Orthorhombic ZnSiPSb from first principles

This crystal was built from ZnSnPAs (I212121; itself made from ZnSnP2 by substitution) by replacing As by Sb, then replacing Sn by Si.

How was it computed?
The geometry is from PBEsol (GPAW, 550 eV cutoff) under symmetry constraints. Single-point runs followed with the hybrid HSE06 (our DFT code). Values from the machine-learned potential SevenNet-l3i5 follow a separate relaxation.

Computing times, on virtual CPUs of a shared Intel Xeon (Granite Rapids) server
Method | k-points | One run
PBEsol (GPAW) | 9×9×9 | 5.2 min on 8 CPUs
HSE06 (our DFT code) | 5×5×5 | not given
SevenNet-l3i5 | n/a | under 1 s on 1 CPU
One run is the wall time to compute the 8-atom cell from scratch, at fixed geometry with those k-points, plus any analysis of its bands, orbitals and charges, which differs between methods.

The formation energy's elemental references include orthorhombic P.

What does the calculation predict?
Method | Band gap (eV) | Formation energy (eV/atom) | Volume per atom (Å³) | Bulk modulus (GPa)
PBEsol | 0.38 | −0.066 | 22.57 | n/a
HSE06 | 1.06 | n/a | n/a | n/a
SevenNet-l3i5 | n/a | −0.111 | 23.21 | 63

In PBEsol the gap is direct; the valence edge is mainly Sb p and P p.

What is known of its stability?
At 0 K, SevenNet-l3i5 finds no imaginary vibration in a supercell of 64 atoms.

Where are the atoms?
The crystal is orthorhombic (I212121). Its primitive cell in JSON:
{"lattice_angstrom": [[-2.8132, 2.8595, 5.612], [2.8132, -2.8595, 5.612], [2.8132, 2.8595, -5.612]], "species": ["P", "P", "Zn", "Zn", "Sb", "Sb", "Si", "Si"], "fractional": [[0.0203, 0.75, 0.7703], [0.4797, 0.25, 0.7297], [0.8554, 0.6054, 0.25], [0.6446, 0.8946, 0.75], [0.75, 0.9966, 0.2466], [0.25, 0.5034, 0.2534], [0.3629, 0.1129, 0.25], [0.1371, 0.3871, 0.75]]}